Computed properties of Cu5Zn4Al (P4/mmm)

Cu5Zn4Al was built from Cu5Zn4In (P4/mmm) by replacing In by Sn, then replacing Sn by Al.

Method
We optimised the atoms and lattice with plane-wave r2SCAN in our DFT code, keeping the symmetry. For comparison we relaxed it with PBEsol (our DFT code) and the machine-learned potential PET-OMAD-S.

Computing times, on virtual CPUs of a shared AMD EPYC server
Method | k-points | One run
r2SCAN (our DFT code) | 10×10×2 | 56 s on 1 CPU
r2SCAN (VASP) | 10×10×2 | not given
PBEsol (our DFT code) | 10×10×2 | 40 s on 1 CPU
r2SCAN+SOC (our DFT code) | 10×10×2 | 74 s on 2 CPUs
HSE06 (our DFT code) | 10×10×2 | 2.2 min on 4 CPUs
HISS (our DFT code) | 10×10×2 | 83 s on 4 CPUs
PET-OMAD-S | n/a | under 1 s on 1 CPU
One run is the wall time to compute the 10-atom cell from scratch, at fixed geometry with those k-points, plus any analysis of its bands, orbitals and charges, which differs between methods.

The density of states is a broadened average over interpolated bands, and can be 20% or more from the value at the Fermi level itself.

Structure
{"space_group": "P4/mmm (No. 123)", "abc_angstrom": [2.978, 2.978, 14.111], "angles": [90, 90, 90], "sites": [["Cu", "1a", 0, 0, 0], ["Cu", "2g", 0, 0, 0.1993], ["Cu", "2g", 0, 0, 0.3996], ["Zn", "2h", 0.5, 0.5, 0.0998], ["Zn", "2h", 0.5, 0.5, 0.2985], ["Al", "1d", 0.5, 0.5, 0.5]]}

Stability
At 0 K, PET-OMAD-S finds almost no stiffness against one strain.

Properties
Property | r2SCAN | PBEsol | PET-OMAD-S
Formation energy (eV/atom) | −0.136 | −0.129 | −0.131
Volume per atom (Å³) | 12.52 | 12.40 | 12.40
Bulk modulus (GPa) | n/a | 137 | n/a
Density of states at E_F (states/eV per atom) | 0.22 | 0.23 | n/a
Highest phonon at Γ (cm⁻¹) | n/a | 304 | 289

It has no band gap in r2SCAN. It has none in HSE06 or HISS either.